Relaxed structures: Ag4Al3

Films of Ag4Al3 were cut with (001), (100) or (110) faces. Each has the bulk's composition, and bare surfaces. Indices refer to the conventional cell of the ordered crystal (C2/m). On the cubic axes of the simpler crystal in which Al and Ag aren't told apart, (001) is of the type {331}, (100) is of the type {211} and (110) is of the type {431}. The in-plane lattice was held at the bulk's, and all atoms relaxed.

Ag4Al3 (C2/m), relaxed in PBEsol:
{"group": "C2/m", "cell": {"a": 12.069, "b": 2.866, "c": 7.148, "beta": 113.87}, "sites": [["Ag", "4i", 0.1326, 0, 0.4266], ["Ag", "4i", 0.2097, 0.5, 0.1396], ["Al", "2a", 0, 0, 0], ["Al", "4i", 0.0787, 0.5, 0.7171]]}

Ag4Al3 (C2/m), relaxed in r2SCAN:
{"group": "C2/m", "cell": {"a": 12.172, "b": 2.876, "c": 7.175, "beta": 113.57}, "sites": [["Ag", "4i", 0.1322, 0, 0.4288], ["Ag", "4i", 0.2103, 0.5, 0.1412], ["Al", "2a", 0, 0, 0], ["Al", "4i", 0.0774, 0.5, 0.7196]]}

The (001) surface of Ag4Al3 (C2/m), 13.0 Å film, relaxed in PBEsol:
14
Lattice="2.8662 0 0 -1.4331 6.0353 0 0 0 25.0909" pbc="T T F"
Ag 0 3.144 6.732
Al 1.433 1.041 7.357
Ag 1.433 5.044 8.287
Al 0 2.976 9.395
Ag 1.433 0.786 10.15
Al 1.433 4.676 11.128
Ag 0 2.516 12.103
Ag 1.433 0.103 12.988
Al 1.433 3.978 13.963
Ag 0 1.832 14.941
Al 0 5.678 15.696
Ag 1.433 3.61 16.804
Al 0 1.578 17.734
Ag 0 5.51 18.359

The (001) surface of Ag4Al3 (C2/m), 13.0 Å film, relaxed in r2SCAN:
14
Lattice="2.8763 0 0 -1.4382 6.0848 0 0 0 25.0909" pbc="T T F"
Ag 0 3.193 6.671
Al 1.438 1.096 7.363
Ag 1.438 5.108 8.245
Al 0 3.016 9.366
Ag 1.438 0.802 10.151
Al 1.438 4.699 11.104
Ag 0 2.551 12.11
Ag 1.438 0.089 12.981
Al 1.438 4.025 13.987
Ag 0 1.838 14.94
Al 0 5.709 15.725
Ag 1.438 3.617 16.846
Al 0 1.544 17.728
Ag 0 5.532 18.42

The (100) surface of Ag4Al3 (C2/m), 11.0 Å film, relaxed in PBEsol:
14
Lattice="2.8662 0 0 0 7.1465 0 0 0 23.1364" pbc="T T F"
Ag 0 4.38 6.709
Ag 1.433 1.967 7.285
Al 0 6.909 7.767
Al 1.433 4.656 8.895
Al 0 2.251 9.606
Ag 1.433 7.086 10.24
Ag 0 4.693 11.189
Ag 1.433 2.275 11.948
Ag 0 7.029 12.896
Al 1.433 4.717 13.53
Al 0 2.312 14.241
Al 1.433 0.059 15.37
Ag 0 5.001 15.852
Ag 1.433 2.588 16.427

The (110) surface of Ag4Al3 (C2/m), 8.3 Å film, relaxed in PBEsol:
21
Lattice="7.1465 -0.0006 0 -2.4422 5.7021 0 0 0 20.8994" pbc="T T F"
Al 4.942 0.41 6.705
Ag 0.098 1.766 6.935
Ag 2.356 3.553 7.402
Al 4.761 4.926 7.658
Ag 2.511 0.659 7.903
Ag 4.802 2.394 8.41
Al -0.009 3.771 8.723
Al 2.297 5.444 9.404
Ag -0.018 1.125 9.664
Ag 2.334 2.809 10.148
Al 4.704 4.254 10.45
Ag -0.072 5.701 10.751
Ag 4.723 1.682 11.235
Al -0.035 3.066 11.495
Al 2.271 4.738 12.177
Ag -0.098 0.413 12.489
Ag 2.194 2.148 12.997
Al 4.648 3.583 13.241
Ag -0.094 4.957 13.498
Ag 4.607 1.041 13.965
Al -0.238 2.397 14.194

The (110) surface of Ag4Al3 (C2/m), 8.3 Å film, relaxed in r2SCAN:
21
Lattice="7.174 0.0122 0 -2.4414 5.7561 0 0 0 20.8994" pbc="T T F"
Al 4.994 0.407 6.684
Ag 0.108 1.776 6.933
Ag 2.329 3.594 7.382
Al 4.762 4.98 7.692
Ag 2.542 0.629 7.859
Ag 4.803 2.415 8.38
Al -0.045 3.812 8.752
Al 2.347 5.486 9.385
Ag -0.006 1.147 9.676
Ag 2.324 2.841 10.149
Al 4.73 4.306 10.45
Ag -0.038 5.759 10.75
Ag 4.733 1.697 11.223
Al -0.061 3.114 11.514
Al 2.332 4.789 12.148
Ag -0.076 0.429 12.519
Ag 2.186 2.215 13.04
Al 4.699 3.632 13.208
Ag -0.043 5.006 13.518
Ag 4.619 1.069 13.967
Al -0.266 2.438 14.215
